Monoclinic Sn6P3Se4S2 from first principles

This crystal was modelled from Hf2PSe2 (R-3m) by replacing 33.3% of the Se by S in an ordered pattern, then replacing Hf by Sn.

Method
VASP relaxed the cell in r2SCAN+D3(BJ), with PBE PAW potentials (P, S, Se, Sn_d), a 450 eV cutoff, Gaussian smearing of 0.1 eV. A copy was also relaxed with rev-vdW-DF2 (VASP) and BEEF-vdW (VASP).

Computing times, on virtual CPUs of a shared Intel Xeon server
Method | k-points | One run
r2SCAN+D3(BJ) (VASP) | 6×6×4 | not given
r2SCAN+D3(BJ) (GPAW) | 6×6×4 | 11 min on 8 CPUs
rev-vdW-DF2 (VASP) | 6×6×4 | not given
BEEF-vdW (VASP) | 6×6×4 | not given
One run is the wall time to compute the 15-atom cell from scratch, at fixed geometry with those k-points, plus any analysis of its bands, orbitals and charges, which differs between methods.

The formation energy's elemental references include orthorhombic P and the S8 molecule. BEEF-vdW is a GGA with nonlocal correlation for dispersion forces, fitted with surface chemistry in mind. The density of states is a broadened average over interpolated bands, and can be 20% or more from the value at the Fermi level itself.

Structure
{"space_group": "C2/m (No. 12)", "abc_angstrom": [6.658, 11.542, 9.486], "angles": [90, 103.2, 90], "sites": [["P", "4g", 0, 0.333, 0], ["P", "2a", 0, 0, 0], ["S", "4i", 0.2273, 0, 0.675], ["Se", "8j", 0.2776, 0.1661, 0.3418], ["Sn", "8j", 0.3882, 0.3353, 0.1752], ["Sn", "4i", 0.3939, 0, 0.174]]}

Properties
Property | r2SCAN+D3(BJ) | rev-vdW-DF2 | BEEF-vdW
Formation energy (eV/atom) | −0.308 | −0.268 | −0.221
Volume per atom (Å³) | 23.65 | 23.86 | 25.95
Density of states within 0.4 eV of E_F (states/eV per atom) | 0.21 | 0.25 | 0.24

It has no band gap in r2SCAN+D3(BJ).